Crystal record: SnHgSe2 (R3m)

The starting structure is that of GaSe (R3m), with Ga replaced by equal parts of Hg and Sn in one ordered arrangement.

Method
The geometry is from r2SCAN+D3(BJ) (VASP, 450 eV cutoff) under symmetry constraints. Single-point runs followed with the hybrid HSE06@PBE (GPAW). Values from rev-vdW-DF2 (VASP) follow a separate relaxation.

Computing times, on virtual CPUs of a shared Intel Xeon server
Method | k-points | One run
r2SCAN+D3(BJ) (VASP) | 8×8×8 | not given
r2SCAN+D3(BJ) (GPAW) | 8×8×8 | 6.7 min on 8 CPUs
rev-vdW-DF2 (VASP) | 8×8×8 | not given
GLLB-SC (GPAW) | 8×8×8 | 2.6 min on 2 CPUs
HSE06@PBE (GPAW) | 5×5×5 | 14 min on 2 CPUs
HSE06 (VASP) | 5×5×5 | not given
One run is the wall time to compute the 4-atom cell from scratch, at fixed geometry with those k-points, plus any analysis of its bands, orbitals and charges, which differs between methods.

Spin-orbit coupling is left out of the properties listed below, though the crystal holds Hg.

Structure
data_SnHgSe2
_symmetry_space_group_name_H-M 'R3m'
_symmetry_Int_Tables_number 160
_cell_length_a 4.2
_cell_length_b 4.2
_cell_length_c 23.68
_cell_angle_alpha 90
_cell_angle_beta 90
_cell_angle_gamma 120
loop_
_atom_site_label
_atom_site_fract_x
_atom_site_fract_y
_atom_site_fract_z
Se1 0 0 0.2304
Se2 0 0 0.4445
Sn1 0 0 0.0555
Hg1 0 0 0.9356

Properties
Property | r2SCAN+D3(BJ) | HSE06@PBE | rev-vdW-DF2
Band gap (eV) | 0.38 | 0.56 | 0.17
Formation energy (eV/atom) | −0.204 | n/a | −0.159
Volume per atom (Å³) | 30.15 | n/a | 30.68
Harmonic-mean electron mass (m_e) | 0.310 | n/a | n/a
Harmonic-mean hole mass (m_e) | 0.33 | n/a | n/a

In r2SCAN+D3(BJ) the gap is indirect; the valence edge is mainly Se p.

Stability
At 0 K, local-orbital LDA in the program CP2K finds no imaginary vibration at the zone centre, though the machine-learned potential SevenNet-0+D3(BJ) finds it unstable, with imaginary vibration at the zone centre (down to 36i cm⁻¹).